Cd2Fe3Ge (R-3m)

Cd2Fe3Ge was built from Mg2Fe3Ge (R-3m) by replacing Mg by Cd.

How was it computed?
We optimised the atoms and lattice with plane-wave PBEsol in VASP, keeping the symmetry. We then ran MS0 (VASP) on the result. For comparison we relaxed it with the machine-learned potential PET-OMat-S.

Computing times, on virtual CPUs of a shared Intel Xeon server
Method | k-points | One run
PBEsol (VASP) | 9×9×9 | not given
MS0 (VASP) | 9×9×9 | not given
r2SCAN (GPAW) | 9×9×9 | 3.4 min on 8 CPUs
PET-OMat-S | n/a | under 1 s on 1 CPU
PBEsol+DMFT (w2dynamics) | 12×12×12 | not given
One run is the wall time to compute the 6-atom cell from scratch, at fixed geometry with those k-points, plus any analysis of its bands, orbitals and charges, which differs between methods. DMFT's k-points and times are for primitive cells, which can have fewer atoms, and one run covers its bands and all the iterations of its loop.

The anisotropy is the energy with the spins across an axis, as a mean over such directions, less that with them along it. Here that axis is the crystal's main axis of symmetry. It is the spin-orbit part alone, with no dipolar or shape energy, for a perfectly ordered crystal at 0 K, from the magnetic force theorem on a finer k-mesh than the one listed (in the first method, 16×16×16). In tests on 17 metals, PBEsol gave the measured sign for 16, but came within a factor of two for only 10. MS0 is the first meta-GGA “made simple”. Bulk Cd2Fe3Ge was computed with parallel spins. At its relaxed geometry under PBEsol, the lower of two antiparallel starts ends within 15 meV per magnetic atom, so the true order is left open.

Where are the atoms?
The crystal is trigonal (R-3m). Its primitive cell in fractional coordinates:
a, b, c = 4.862, 4.862, 4.862 Å; α, β, γ = 62.63°, 62.63°, 62.63°
Cd 0.3766 0.3766 0.3766
Cd 0.6234 0.6234 0.6234
Fe 0 0 0.5
Fe 0.5 0 0
Fe 0 0.5 0
Ge 0 0 0

What does the calculation predict?
Property | PBEsol | PET-OMat-S | MS0
Formation energy (eV/atom) | 0.102 | 0.149 | n/a
Spin moment per atom (μB) | 1.02 | n/a | 1.13
Volume per atom (Å³) | 14.34 | 15.23 | n/a
Magnetocrystalline anisotropy (positive for an easy axis), in meV/atom | −0.071 | n/a | n/a

It has no band gap in PBEsol, and the states at the Fermi level are mainly Fe d. Dynamical mean-field theory (PBEsol+DMFT in w2dynamics; U = 6.6 eV and J = 0.82 eV on Fe d) describes the paramagnet at 600 K. Such results depend on U and J. The paramagnet is a metal whose quasiparticles are damped, so its mass enhancement is rough. It has a mass enhancement of 4.9 and unscreened d moments of up to 1.8 μB.

What is known of its stability?
At 0 K, PET-OMat-S finds no imaginary vibration in a supercell of 48 atoms. In PBEsol it is unstable against its elements.